Relaxed structures: In5Ga3As8

One point defect at a time was put into In5Ga3As8: Ga vacancy (site 1 of 3); As vacancy (site 5 of 8). The perfect cell has 32 atoms. Its lattice was held, and the atoms relaxed.

In5Ga3As8 (Pm), relaxed in r2SCAN+D3(BJ)-ATM:
{"group": "Pm", "cell": {"a": 7.268, "b": 4.179, "c": 13.872, "beta": 99.88}, "sites": [["As", "1a", 0.0138, 0, 0.9955], ["As", "1a", 0.2345, 0, 0.7442], ["As", "1a", 0.4847, 0, 0.5041], ["As", "1a", 0.7498, 0, 0.2518], ["As", "1b", 0.0163, 0.5, 0.5068], ["As", "1b", 0.2426, 0.5, 0.2363], ["As", "1b", 0.4864, 0.5, 0.0009], ["As", "1b", 0.7687, 0.5, 0.7601], ["Ga", "1a", 0.1857, 0, 0.5652], ["Ga", "1a", 0.9444, 0, 0.8146], ["Ga", "1b", 0.1848, 0.5, 0.0568], ["In", "1a", 0.4295, 0, 0.3106], ["In", "1a", 0.6907, 0, 0.0605], ["In", "1b", 0.4344, 0.5, 0.8101], ["In", "1b", 0.6906, 0.5, 0.5672], ["In", "1b", 0.943, 0.5, 0.3153]]}

A neutral Ga vacancy (site 1 of 3) in In5Ga3As8 (Pm), 32-atom cell, relaxed in r2SCAN:
31
Lattice="0 -8.3927 0 -7.2923 -4.1963 -0.01 2.4118 4.1963 -13.7176" pbc="T T T"
As -1.303 -2.098 -13.665
As -1.608 -6.295 -13.584
Ga -3.673 -2.098 -12.961
In 0.019 -4.283 -12.931
In 0.019 0.086 -12.931
As -3.651 -6.295 -10.777
As -3.633 -2.098 -10.476
As -0.009 -4.182 -10.282
As -0.009 -0.015 -10.282
In -2.519 -4.29 -9.501
In 1.357 -2.098 -9.452
In -2.519 0.093 -9.501
In 1.258 2.098 -9.422
As -2.558 -8.379 -6.823
As -5.983 -6.295 -6.795
As -2.558 -4.21 -6.823
As -5.98 -2.098 -6.784
Ga -4.883 -8.392 -5.966
Ga -4.883 -4.197 -5.966
In -1.202 -6.295 -5.912
In -1.224 -2.098 -5.947
As -4.968 -8.391 -3.499
As -4.968 -4.198 -3.499
As -1.101 -6.295 -3.264
As -1.151 -2.098 -3.288
In -3.666 -6.295 -2.568
Ga 0.04 -4.177 -2.487
In -3.708 -2.098 -2.483
Ga 0.04 -0.02 -2.487
As -7.138 -8.397 -0.035
As -7.138 -4.192 -0.035

A neutral Ga vacancy (site 1 of 3) in In5Ga3As8 (Pm), 32-atom cell, relaxed in PBEsol:
31
Lattice="0 -8.3671 0 -7.2753 -4.1835 -0.0088 2.4085 4.1835 -13.6852" pbc="T T T"
As -4.673 -4.263 -13.676
As -4.673 0.08 -13.676
As -1.304 -2.092 -13.611
As -1.668 -6.275 -13.51
Ga -3.699 -2.092 -12.95
In 0.035 -4.287 -12.919
In 0.035 0.104 -12.919
As -3.638 -6.275 -10.872
As -3.618 -2.092 -10.459
As -0.011 -4.165 -10.27
As -0.011 -0.018 -10.27
In -2.527 -4.298 -9.496
In 1.381 -2.092 -9.45
In -2.527 0.115 -9.496
In 1.256 2.092 -9.407
As -2.547 -8.353 -6.819
As -5.965 -6.275 -6.79
As -2.547 -4.198 -6.819
As -5.967 -2.092 -6.769
Ga -4.868 -8.366 -5.949
In -1.2 -6.275 -5.895
Ga -4.868 -4.184 -5.949
In -1.216 -2.092 -5.926
As -4.957 -8.366 -3.479
As -4.957 -4.184 -3.479
As -1.098 -6.275 -3.251
As -1.149 -2.092 -3.259
In -3.655 -6.275 -2.543
Ga 0.039 -4.168 -2.451
Ga 0.039 -0.015 -2.451
In -3.702 -2.092 -2.447

A neutral Ga vacancy (site 1 of 3) in In5Ga3As8 (Pm), 32-atom cell, relaxed in r2SCAN+D3(BJ)-ATM:
31
Lattice="0 -8.3575 0 -7.2676 -4.1787 -0.011 2.4018 4.1787 -13.6623" pbc="T T T"
As -1.302 -2.089 -13.606
As -1.623 -6.268 -13.518
In 0.023 -4.269 -12.885
Ga -3.671 -2.089 -12.916
In 0.023 0.09 -12.885
As -3.641 -6.268 -10.767
As -3.621 -2.089 -10.438
As -0.012 -4.163 -10.243
As -0.012 -0.015 -10.243
In -2.516 -4.277 -9.467
In -2.516 0.098 -9.467
In 1.357 -2.089 -9.419
In 1.253 2.089 -9.384
As -2.551 -8.343 -6.798
As -5.963 -6.268 -6.771
As -2.551 -4.193 -6.798
As -5.961 -2.089 -6.757
Ga -4.867 -8.357 -5.942
In -1.199 -6.268 -5.888
Ga -4.867 -4.18 -5.942
In -1.219 -2.089 -5.921
As -4.953 -8.357 -3.484
As -4.953 -4.18 -3.484
As -1.147 -2.089 -3.267
As -1.097 -6.268 -3.249
In -3.653 -6.268 -2.555
Ga 0.04 -4.161 -2.47
In -3.697 -2.089 -2.466
Ga 0.04 -0.017 -2.47
As -7.102 -8.384 -0.025
As -7.102 -4.152 -0.025

A neutral As vacancy (site 5 of 8) in In5Ga3As8 (Pm), 32-atom cell, spin-polarized, relaxed in r2SCAN:
31
Lattice="0 -8.3927 0 -7.2923 -4.1963 -0.01 2.4118 4.1963 -13.7176" pbc="T T T"
As -1.313 -6.292 -13.72
As -1.313 -2.101 -13.72
Ga -3.633 -6.324 -12.908
In 0.026 -4.196 -12.868
Ga -3.633 -2.068 -12.908
In -0.002 0 -12.848
As -3.515 -6.439 -10.402
As -3.515 -1.953 -10.402
As -0.021 -4.196 -10.248
As 0.088 0 -10.217
In -2.542 -4.196 -9.488
In 1.356 -2.138 -9.463
In 1.356 2.138 -9.463
In -2.245 0 -8.968
As -6.002 -6.261 -6.824
As -2.548 -4.196 -6.825
As -6.002 -2.131 -6.824
In -1.345 -6.517 -6.175
In -1.345 -1.876 -6.175
Ga -4.849 -4.196 -5.955
Ga -5.391 -8.393 -5.831
As -4.998 -8.393 -3.459
As -5.001 -4.196 -3.512
As -1.142 -6.328 -3.439
As -1.142 -2.065 -3.439
In -3.658 -6.268 -2.626
Ga -0.041 -4.196 -2.563
In -3.658 -2.124 -2.626
Ga -0.017 0 -2.563
As -7.176 -4.196 -0.077
As -7.184 -8.393 -0.021

A neutral As vacancy (site 5 of 8) in In5Ga3As8 (Pm), 32-atom cell, spin-polarized, relaxed in PBEsol:
31
Lattice="0 -8.3671 0 -7.2753 -4.1835 -0.0088 2.4085 4.1835 -13.6852" pbc="T T T"
As -1.308 -6.269 -13.687
As -1.308 -2.098 -13.687
Ga -3.627 -6.303 -12.875
Ga -3.627 -2.064 -12.875
In 0.029 -4.184 -12.828
In -0.007 0 -12.816
As -3.491 -6.44 -10.373
As -3.491 -1.927 -10.373
As -0.027 -4.184 -10.215
As 0.077 0 -10.189
In -2.549 -4.184 -9.47
In 1.362 -2.129 -9.454
In 1.362 2.129 -9.454
In -2.236 0 -8.896
As -5.988 -6.234 -6.819
As -2.535 -4.184 -6.813
As -5.988 -2.133 -6.819
In -1.331 -6.499 -6.161
In -1.331 -1.868 -6.161
Ga -4.835 -4.184 -5.942
Ga -5.365 -8.367 -5.826
As -4.994 -4.184 -3.501
As -4.985 -8.367 -3.447
As -1.142 -6.309 -3.439
As -1.142 -2.058 -3.439
In -3.65 -6.248 -2.62
Ga -0.046 -4.184 -2.562
In -3.65 -2.119 -2.62
Ga -0.024 0 -2.556
As -7.163 -4.184 -0.074
As -7.173 -8.367 -0.016

A neutral As vacancy (site 5 of 8) in In5Ga3As8 (Pm), 32-atom cell, spin-polarized, relaxed in r2SCAN+D3(BJ)-ATM:
31
Lattice="0 -8.3575 0 -7.2676 -4.1787 -0.011 2.4018 4.1787 -13.6623" pbc="T T T"
As -1.311 -6.264 -13.665
As -1.311 -2.094 -13.665
Ga -3.622 -6.298 -12.856
Ga -3.622 -2.059 -12.856
In 0.027 -4.179 -12.814
In -0.006 0 -12.794
As -3.499 -6.421 -10.359
As -3.499 -1.937 -10.359
As -0.025 -4.179 -10.205
As 0.08 0 -10.172
In -2.54 -4.179 -9.45
In 1.353 -2.129 -9.428
In 1.353 2.129 -9.428
In -2.237 0 -8.902
As -5.985 -6.232 -6.8
As -2.537 -4.179 -6.796
As -5.985 -2.126 -6.8
In -1.346 -6.501 -6.158
In -1.346 -1.856 -6.158
Ga -4.832 -4.179 -5.934
Ga -5.376 -8.357 -5.811
As -4.986 -4.179 -3.499
As -4.98 -8.357 -3.447
As -1.139 -6.303 -3.431
As -1.139 -2.055 -3.431
In -3.645 -6.242 -2.618
Ga -0.042 -4.179 -2.556
In -3.645 -2.116 -2.618
Ga -0.018 0 -2.554
As -7.151 -4.179 -0.079
As -7.16 -8.358 -0.021
